Relaxed structures: MgNi2Al

Films of MgNi2Al with (110) faces were cut to different thicknesses. Each has the bulk's composition, and bare surfaces. The in-plane lattice was held at the bulk's, and all atoms relaxed.

MgNi2Al (P4/mmm), relaxed in r2SCAN:
{"group": "P4/mmm", "cell": {"a": 2.873, "c": 6.169}, "sites": [["Al", "1b", 0, 0, 0.5], ["Mg", "1a", 0, 0, 0], ["Ni", "2h", 0.5, 0.5, 0.2771]]}

MgNi2Al (P4/mmm), relaxed in PBEsol:
{"group": "P4/mmm", "cell": {"a": 2.873, "c": 6.157}, "sites": [["Al", "1b", 0, 0, 0.5], ["Mg", "1a", 0, 0, 0], ["Ni", "2h", 0.5, 0.5, 0.2776]]}

The (110) surface of MgNi2Al (P4/mmm), 4.1 Å film, relaxed in r2SCAN:
8
Lattice="6.1666 0 0 0 4.0648 0 0 0 15.0285" pbc="T T F"
Mg 0 2.032 6.302
Al 3.083 2.032 6.268
Ni 1.784 0 6.74
Ni 4.383 0 6.74
Ni 1.784 2.032 8.288
Ni 4.383 2.032 8.288
Mg 0 0 8.726
Al 3.083 0 8.76

The (110) surface of MgNi2Al (P4/mmm), 4.1 Å film, relaxed in PBEsol:
8
Lattice="6.1573 0 0 0 4.0632 0 0 0 15.0285" pbc="T T F"
Mg 0 2.032 6.298
Al 3.079 2.032 6.261
Ni 1.779 0 6.752
Ni 4.378 0 6.752
Ni 1.779 2.032 8.277
Ni 4.378 2.032 8.277
Mg 0 0 8.731
Al 3.079 0 8.767

The (110) surface of MgNi2Al (P4/mmm), 6.1 Å film, relaxed in r2SCAN:
12
Lattice="6.1666 0 0 0 4.0648 0 0 0 17.0569" pbc="T T F"
Mg 0 2.032 6.265
Al 3.083 2.032 6.45
Ni 1.76 0 6.635
Ni 4.406 0 6.635
Mg 0 0 8.528
Al 3.083 0 8.528
Ni 1.662 2.032 8.528
Ni 4.505 2.032 8.528
Ni 1.76 0 10.422
Ni 4.406 0 10.422
Al 3.083 2.032 10.607
Mg 0 2.032 10.792

The (110) surface of MgNi2Al (P4/mmm), 6.1 Å film, relaxed in PBEsol:
12
Lattice="6.1573 0 0 0 4.0632 0 0 0 17.0569" pbc="T T F"
Mg 0 2.032 6.266
Al 3.079 2.032 6.448
Ni 1.756 0 6.637
Ni 4.401 0 6.637
Mg 0 0 8.528
Al 3.079 0 8.528
Ni 1.66 2.032 8.528
Ni 4.497 2.032 8.528
Ni 1.756 0 10.419
Ni 4.401 0 10.419
Al 3.079 2.032 10.609
Mg 0 2.032 10.791

The (110) surface of MgNi2Al (P4/mmm), 8.1 Å film, relaxed in r2SCAN:
16
Lattice="6.1666 0 0 0 4.0648 0 0 0 19.0854" pbc="T T F"
Mg 0 2.032 6.258
Al 3.083 2.032 6.394
Ni 1.804 0 6.659
Ni 4.363 0 6.659
Mg 0 0 8.496
Ni 1.672 2.032 8.486
Ni 4.494 2.032 8.486
Al 3.083 0 8.621
Al 3.083 2.032 10.464
Ni 1.672 0 10.6
Ni 4.494 0 10.6
Mg 0 2.032 10.59
Ni 1.804 2.032 12.426
Ni 4.363 2.032 12.426
Al 3.083 0 12.691
Mg 0 0 12.827

The (110) surface of MgNi2Al (P4/mmm), 8.1 Å film, relaxed in PBEsol:
16
Lattice="6.1573 0 0 0 4.0632 0 0 0 19.0854" pbc="T T F"
Mg 0 2.032 6.261
Al 3.079 2.032 6.39
Ni 1.801 0 6.665
Ni 4.357 0 6.665
Mg 0 0 8.502
Ni 1.671 2.032 8.477
Ni 4.487 2.032 8.477
Al 3.079 0 8.628
Al 3.079 2.032 10.457
Ni 1.671 0 10.609
Ni 4.487 0 10.609
Mg 0 2.032 10.584
Ni 1.801 2.032 12.42
Ni 4.357 2.032 12.42
Al 3.079 0 12.696
Mg 0 0 12.824
